Computed properties of TaCo2Ni (Pmm2)

TaCo2Ni was derived from MnCo2Ni (Pmm2; itself made from NiFe by substitution) by replacing Mn by Ta.

Method
Our DFT code relaxed the cell in PBE, with our DFT code's soft PAW datasets, plane waves to 420 eV, Gaussian smearing of 0.1 eV. A copy was also relaxed with the machine-learned potential PET-OMat-S.

Computing times, on virtual CPUs of a shared Intel Xeon (Granite Rapids) server
Method | k-points | Work | Runs | Total CPU time
PBE (our DFT code) | 14×10×7 | 6 cells of 4 atoms, relaxed | 43 | 96 min
PET-OMat-S | n/a | 6 cells of 4 atoms, relaxed, some with phonons and elastic constants | 172 | 0.9 min
This crystal was computed as one of a series. A total includes any relaxation, mostly from another method's geometry, and further runs for band edges, spin states, other properties or references, whose cells and meshes can differ.

The Fermi velocity is from interpolated bands, which at times puts it 10 to 20% too low. The density of states is a broadened average over interpolated bands, and can be 20% or more from the value at the Fermi level itself. Bulk TaCo2Ni was computed with parallel spins. At its relaxed geometry under PBE, one antiparallel start ends within 15 meV per magnetic atom, so the true order is left open.

Structure
The crystal is orthorhombic (Pmm2). Its primitive cell in POSCAR format:
TaCo2Ni
1.0
2.7346 0 0
0 -3.5169 0
0 0 -5.2224
Ta Co Ni
1 2 1
Direct
0 0 0.9985
0.5 0.5 0.727
0 0 0.5081
0.5 0.5 0.2664

Properties
Property | PBE | PET-OMat-S
Formation energy (eV/atom) | −0.095 | −0.084
Spin moment per atom (μB) | 0.56 | n/a
Volume per atom (Å³) | 12.56 | 12.49
Bulk modulus (GPa) | n/a | 188
Density of states at E_F (states/eV per atom) | 0.84 | n/a
Mean Fermi velocity (10⁵ m/s) | 2.7 | n/a

It has no band gap in PBE, and the states at the Fermi level are mainly Co d. r2SCAN in our DFT code has no result, as it relaxes the parent to another structure. r2SCAN in the program VASP has no result, as it relaxes the crystal to another structure.

Stability
At 0 K, PET-OMat-S finds no imaginary vibration in a supercell of 64 atoms.